Monoclinic Au2Cu3 from first principles

The starting structure is that of Cu (Fm-3m), with 2/5 of the Cu replaced by Au in one ordered arrangement.

Structure relaxed by PBEsol in the program GPAW. Relaxed separately: the machine-learned potential PET-OMat-S.

Computing times, on virtual CPUs of a shared server
Method | k-points | One run
PBEsol (GPAW) | 14×14×14 | 5.4 min on 8 CPUs
PET-OMat-S | n/a | under 1 s on 1 CPU
One run is the wall time to compute the 5-atom cell from scratch, at fixed geometry with those k-points, plus any analysis of its bands, orbitals and charges, which differs between methods.

The density of states is a broadened average over interpolated bands, and can be 20% or more from the value at the Fermi level itself.

data_Au2Cu3
_symmetry_space_group_name_H-M 'C2/m'
_symmetry_Int_Tables_number 12
_cell_length_a 9.041
_cell_length_b 2.787
_cell_length_c 6.66
_cell_angle_alpha 90
_cell_angle_beta 123.94
_cell_angle_gamma 90
loop_
_atom_site_label
_atom_site_fract_x
_atom_site_fract_y
_atom_site_fract_z
Cu1 0.1059 0 0.3881
Cu2 0 0.5 0
Au1 0.3091 0 0.2209

Property | Method and value
Formation energy (eV/atom) | PBEsol gives −0.019, PET-OMat-S gives −0.029
Volume per atom (Å³) | PBEsol gives 13.92, PET-OMat-S gives 14.37
Bulk modulus (GPa) | PET-OMat-S gives 137
Density of states at E_F (states/eV per atom) | PBEsol gives 0.27

It has no band gap in PBEsol, and the states at the Fermi level are mainly Cu d and Au d. The force field EAM disagrees on the bulk modulus, giving 211 GPa.

At 0 K, PET-OMat-S finds no imaginary vibration in a supercell of 80 atoms.